Tetragonal K5PS from first principles

This crystal was built from Li5PS (P4/mmm) by replacing Li by K.

r2SCAN: meta-GGA DFT (VASP), gave the structure
HSE06: hybrid DFT (Quantum ESPRESSO), at the r2SCAN geometry
PBEsol: plane-wave DFT (Quantum ESPRESSO), relaxed for itself

Computing times, on virtual CPUs of a shared Intel Xeon server
Method | k-points | One run
r2SCAN (VASP) | 5×5×4 | not given
PBEsol (Quantum ESPRESSO) | 5×5×4 | 6.7 min on 1 CPU
rSCAN (GPAW) | 5×5×4 | not given
HSE06 (Quantum ESPRESSO) | 3×3×2 | 2.9 min on 8 CPUs
DD-r2SCANH (VASP) | 3×3×2 | not given
One run is the wall time to compute the 7-atom cell from scratch, at fixed geometry with those k-points, plus any analysis of its bands, orbitals and charges, which differs between methods. One run of DD-r2SCANH (VASP) leaves out the run for its permittivity.

The formation energy's elemental references include orthorhombic P and the S8 molecule.

Property | r2SCAN | HSE06 | PBEsol
Band gap (eV) | 1.03 | 1.26 | 0.67
Formation energy (eV/atom) | −0.709 | n/a | −0.561
Volume per atom (Å³) | 32.12 | n/a | 31.01
Bulk modulus (GPa) | n/a | n/a | 19
Harmonic-mean electron mass (m_e) | 0.257 | n/a | 0.206
Shear modulus (GPa) | n/a | n/a | 12

In r2SCAN the gap is direct; the valence edge is mainly P p; the conduction edge is mainly K s, P s and S s. The hybrid DD-r2SCANH in the program VASP disagrees on the band gap, giving 1.85 eV.

At 0 K, r2SCAN finds no imaginary vibration at the zone centre, though the machine-learned potential PET-OMat-S finds it unstable, with imaginary vibration in a supercell of 56 atoms (down to 32i cm⁻¹).

data_K5PS
_symmetry_space_group_name_H-M 'P4/mmm'
_symmetry_Int_Tables_number 123
_cell_length_a 5.355
_cell_length_b 5.355
_cell_length_c 7.841
_cell_angle_alpha 90
_cell_angle_beta 90
_cell_angle_gamma 90
loop_
_atom_site_label
_atom_site_fract_x
_atom_site_fract_y
_atom_site_fract_z
K1 0 0 0
K2 0 0.5 0.2764
P1 0.5 0.5 0
S1 0 0 0.5